Relaxed structures: SrTe

The crystal structure of SrTe was changed from rocksalt to Pm-3m, NiAs type or zinc blende. The composition was held, and the atoms and the lattice relaxed within each structure's symmetry.

SrTe (Pm-3m), unstable to distortion according to a learned potential, relaxed in r2SCAN (VASP):
{"group": "Pm-3m", "cell": {"a": 4.081}, "sites": [["Sr", "1a", 0, 0, 0], ["Te", "1b", 0.5, 0.5, 0.5]]}

SrTe (F-43m), relaxed in r2SCAN (VASP):
{"group": "F-43m", "cell": {"a": 7.453}, "sites": [["Sr", "4a", 0, 0, 0], ["Te", "4d", 0.25, 0.25, 0.75]]}

SrTe (F-43m), relaxed in PBEsol (Quantum ESPRESSO):
{"group": "F-43m", "cell": {"a": 7.363}, "sites": [["Sr", "4a", 0, 0, 0], ["Te", "4d", 0.25, 0.25, 0.75]]}
